Relaxed structures: PtPdAgGa

In PtPdAgGa, one Ga atom in 8 was replaced by Al, Sn or Pb. All runs used one cell of 32 atoms, in which the atoms and the lattice relaxed.

PtPdAgGa (P4mm), relaxed in r2SCAN:
{"group": "P4mm", "cell": {"a": 2.918, "c": 7.181}, "sites": [["Ag", "1b", 0.5, 0.5, 0.2786], ["Ga", "1b", 0.5, 0.5, 0.7824], ["Pd", "1a", 0, 0, 0.0001], ["Pt", "1a", 0, 0, 0.563]]}

PtPdAgGa (P4mm), relaxed in PBEsol:
{"group": "P4mm", "cell": {"a": 2.898, "c": 7.119}, "sites": [["Ag", "1b", 0.5, 0.5, 0.2786], ["Ga", "1b", 0.5, 0.5, 0.7832], ["Pd", "1a", 0, 0, 0.0023], ["Pt", "1a", 0, 0, 0.5601]]}

PtPdAgGa (P4mm), relaxed in HSE06:
{"group": "P4mm", "cell": {"a": 2.924, "c": 7.192}, "sites": [["Ag", "1b", 0.5, 0.5, 0.2792], ["Ga", "1b", 0.5, 0.5, 0.7822], ["Pd", "1a", 0, 0, 0.9983], ["Pt", "1a", 0, 0, 0.5643]]}

PtPdAgGa (P4mm), relaxed in HSEsol:
{"group": "P4mm", "cell": {"a": 2.893, "c": 7.105}, "sites": [["Ag", "1b", 0.5, 0.5, 0.2788], ["Ga", "1b", 0.5, 0.5, 0.7828], ["Pd", "1a", 0, 0, 0.9998], ["Pt", "1a", 0, 0, 0.5627]]}

Al substituting for Ga in PtPdAgGa (P4mm), 1 in 8, relaxed in r2SCAN:
{"group": "I4mm", "cell": {"a": 8.246, "c": 14.365}, "sites": [["Ag", "2a", 0, 0, 0.3605], ["Ag", "2a", 0, 0, 0.861], ["Ag", "4b", 0, 0.5, 0.3607], ["Ag", "8c", 0.2498, 0.2498, 0.3606], ["Al", "2a", 0, 0, 0.6108], ["Ga", "2a", 0, 0, 0.1087], ["Ga", "4b", 0, 0.5, 0.1086], ["Ga", "8c", 0.2491, 0.2491, 0.6086], ["Pd", "8d", 0, 0.2486, 0.5001], ["Pd", "8d", 0, 0.2503, 0], ["Pt", "8d", 0, 0.2492, 0.7185], ["Pt", "8d", 0, 0.2502, 0.2182]]}

Al substituting for Ga in PtPdAgGa (P4mm), 1 in 8, relaxed in PBEsol:
{"group": "I4mm", "cell": {"a": 8.192, "c": 14.243}, "sites": [["Ag", "2a", 0, 0, 0.3606], ["Ag", "2a", 0, 0, 0.8609], ["Ag", "4b", 0, 0.5, 0.3607], ["Ag", "8c", 0.2499, 0.2499, 0.3607], ["Al", "2a", 0, 0, 0.6101], ["Ga", "2a", 0, 0, 0.1083], ["Ga", "4b", 0, 0.5, 0.1083], ["Ga", "8c", 0.2492, 0.2492, 0.6083], ["Pd", "8d", 0, 0.2489, 0.4989], ["Pd", "8d", 0, 0.2502, 0.999], ["Pt", "8d", 0, 0.2493, 0.7199], ["Pt", "8d", 0, 0.2502, 0.2197]]}

Al substituting for Ga in PtPdAgGa (P4mm), 1 in 8, relaxed in HSE06:
{"group": "I4mm", "cell": {"a": 8.262, "c": 14.39}, "sites": [["Ag", "2a", 0, 0, 0.3602], ["Ag", "2a", 0, 0, 0.8606], ["Ag", "4b", 0, 0.5, 0.3603], ["Ag", "8c", 0.2498, 0.2498, 0.3603], ["Al", "2a", 0, 0, 0.6106], ["Ga", "2a", 0, 0, 0.1088], ["Ga", "4b", 0, 0.5, 0.1088], ["Ga", "8c", 0.2494, 0.2494, 0.6088], ["Pd", "8d", 0, 0.2485, 0.5011], ["Pd", "8d", 0, 0.2503, 0.0009], ["Pt", "8d", 0, 0.2488, 0.7176], ["Pt", "8d", 0, 0.2503, 0.2176]]}

Al substituting for Ga in PtPdAgGa (P4mm), 1 in 8, relaxed in HSEsol:
{"group": "I4mm", "cell": {"a": 8.172, "c": 14.224}, "sites": [["Ag", "2a", 0, 0, 0.3605], ["Ag", "2a", 0, 0, 0.8608], ["Ag", "4b", 0, 0.5, 0.3605], ["Ag", "8c", 0.2498, 0.2498, 0.3605], ["Al", "2a", 0, 0, 0.6101], ["Ga", "2a", 0, 0, 0.1086], ["Ga", "4b", 0, 0.5, 0.1086], ["Ga", "8c", 0.2494, 0.2494, 0.6085], ["Pd", "8d", 0, 0.2489, 0.5002], ["Pd", "8d", 0, 0.2503, 0.0001], ["Pt", "8d", 0, 0.249, 0.7186], ["Pt", "8d", 0, 0.2503, 0.2185]]}

Sn substituting for Ga in PtPdAgGa (P4mm), 1 in 8, relaxed in r2SCAN:
{"group": "I4mm", "cell": {"a": 8.332, "c": 14.308}, "sites": [["Ag", "2a", 0, 0, 0.3616], ["Ag", "2a", 0, 0, 0.8599], ["Ag", "4b", 0, 0.5, 0.3605], ["Ag", "8c", 0.2495, 0.2495, 0.8608], ["Ga", "2a", 0, 0, 0.1091], ["Ga", "4b", 0, 0.5, 0.109], ["Ga", "8c", 0.247, 0.247, 0.1091], ["Pd", "8d", 0, 0.2486, 0], ["Pd", "8d", 0, 0.2578, 0.4978], ["Pt", "8d", 0, 0.2488, 0.2191], ["Pt", "8d", 0, 0.2561, 0.7201], ["Sn", "2a", 0, 0, 0.6063]]}

Sn substituting for Ga in PtPdAgGa (P4mm), 1 in 8, relaxed in PBEsol:
{"group": "I4mm", "cell": {"a": 8.275, "c": 14.187}, "sites": [["Ag", "2a", 0, 0, 0.3618], ["Ag", "2a", 0, 0, 0.8598], ["Ag", "4b", 0, 0.5, 0.3606], ["Ag", "8c", 0.2496, 0.2496, 0.8608], ["Ga", "2a", 0, 0, 0.1086], ["Ga", "4b", 0, 0.5, 0.1086], ["Ga", "8c", 0.2471, 0.2471, 0.1086], ["Pd", "8d", 0, 0.2487, 0.9988], ["Pd", "8d", 0, 0.2575, 0.4968], ["Pt", "8d", 0, 0.2487, 0.2206], ["Pt", "8d", 0, 0.256, 0.7216], ["Sn", "2a", 0, 0, 0.6063]]}

Sn substituting for Ga in PtPdAgGa (P4mm), 1 in 8, relaxed in HSE06:
{"group": "I4mm", "cell": {"a": 8.352, "c": 14.314}, "sites": [["Ag", "2a", 0, 0, 0.3613], ["Ag", "2a", 0, 0, 0.8596], ["Ag", "4b", 0, 0.5, 0.3602], ["Ag", "8c", 0.2495, 0.2495, 0.8604], ["Ga", "2a", 0, 0, 0.1093], ["Ga", "4b", 0, 0.5, 0.109], ["Ga", "8c", 0.2471, 0.2471, 0.1092], ["Pd", "8d", 0, 0.2487, 0.0009], ["Pd", "8d", 0, 0.2573, 0.4989], ["Pt", "8d", 0, 0.249, 0.2185], ["Pt", "8d", 0, 0.2558, 0.7192], ["Sn", "2a", 0, 0, 0.6064]]}

Sn substituting for Ga in PtPdAgGa (P4mm), 1 in 8, relaxed in HSEsol:
{"group": "I4mm", "cell": {"a": 8.266, "c": 14.132}, "sites": [["Ag", "2a", 0, 0, 0.3616], ["Ag", "2a", 0, 0, 0.8599], ["Ag", "4b", 0, 0.5, 0.3604], ["Ag", "8c", 0.2495, 0.2495, 0.8607], ["Ga", "2a", 0, 0, 0.1089], ["Ga", "4b", 0, 0.5, 0.1088], ["Ga", "8c", 0.2471, 0.2471, 0.1088], ["Pd", "8d", 0, 0.2487, 0.0001], ["Pd", "8d", 0, 0.2574, 0.498], ["Pt", "8d", 0, 0.249, 0.2193], ["Pt", "8d", 0, 0.2556, 0.7202], ["Sn", "2a", 0, 0, 0.6061]]}

Pb substituting for Ga in PtPdAgGa (P4mm), 1 in 8, relaxed in r2SCAN:
{"group": "I4mm", "cell": {"a": 8.361, "c": 14.321}, "sites": [["Ag", "2a", 0, 0, 0.3625], ["Ag", "2a", 0, 0, 0.8589], ["Ag", "4b", 0, 0.5, 0.3596], ["Ag", "8c", 0.249, 0.249, 0.8609], ["Ga", "2a", 0, 0, 0.1096], ["Ga", "4b", 0, 0.5, 0.1101], ["Ga", "8c", 0.2459, 0.2459, 0.1098], ["Pb", "2a", 0, 0, 0.6018], ["Pd", "8d", 0, 0.247, 0.0002], ["Pd", "8d", 0, 0.2653, 0.4961], ["Pt", "8d", 0, 0.2476, 0.2199], ["Pt", "8d", 0, 0.2588, 0.721]]}

Pb substituting for Ga in PtPdAgGa (P4mm), 1 in 8, relaxed in PBEsol:
{"group": "I4mm", "cell": {"a": 8.3, "c": 14.205}, "sites": [["Ag", "2a", 0, 0, 0.3627], ["Ag", "2a", 0, 0, 0.8589], ["Ag", "4b", 0, 0.5, 0.3599], ["Ag", "8c", 0.2492, 0.2492, 0.8609], ["Ga", "2a", 0, 0, 0.1088], ["Ga", "4b", 0, 0.5, 0.1095], ["Ga", "8c", 0.2461, 0.2461, 0.1091], ["Pb", "2a", 0, 0, 0.6029], ["Pd", "8d", 0, 0.2474, 0.9989], ["Pd", "8d", 0, 0.2638, 0.4953], ["Pt", "8d", 0, 0.2476, 0.2211], ["Pt", "8d", 0, 0.2588, 0.7226]]}

Pb substituting for Ga in PtPdAgGa (P4mm), 1 in 8, relaxed in HSE06:
{"group": "I4mm", "cell": {"a": 8.379, "c": 14.329}, "sites": [["Ag", "2a", 0, 0, 0.3619], ["Ag", "2a", 0, 0, 0.8587], ["Ag", "4b", 0, 0.5, 0.3595], ["Ag", "8c", 0.249, 0.249, 0.8605], ["Ga", "2a", 0, 0, 0.1097], ["Ga", "4b", 0, 0.5, 0.1099], ["Ga", "8c", 0.2461, 0.2461, 0.1097], ["Pb", "2a", 0, 0, 0.6027], ["Pd", "8d", 0, 0.2473, 0.0012], ["Pd", "8d", 0, 0.2639, 0.4974], ["Pt", "8d", 0, 0.2479, 0.2191], ["Pt", "8d", 0, 0.2587, 0.7201]]}

Pb substituting for Ga in PtPdAgGa (P4mm), 1 in 8, relaxed in HSEsol:
{"group": "I4mm", "cell": {"a": 8.285, "c": 14.161}, "sites": [["Ag", "2a", 0, 0, 0.3623], ["Ag", "2a", 0, 0, 0.8591], ["Ag", "4b", 0, 0.5, 0.3598], ["Ag", "8c", 0.2491, 0.2491, 0.8607], ["Ga", "2a", 0, 0, 0.1092], ["Ga", "4b", 0, 0.5, 0.1096], ["Ga", "8c", 0.2461, 0.2461, 0.1093], ["Pb", "2a", 0, 0, 0.6027], ["Pd", "8d", 0, 0.2475, 0.0003], ["Pd", "8d", 0, 0.2634, 0.4965], ["Pt", "8d", 0, 0.248, 0.2199], ["Pt", "8d", 0, 0.2582, 0.7211]]}
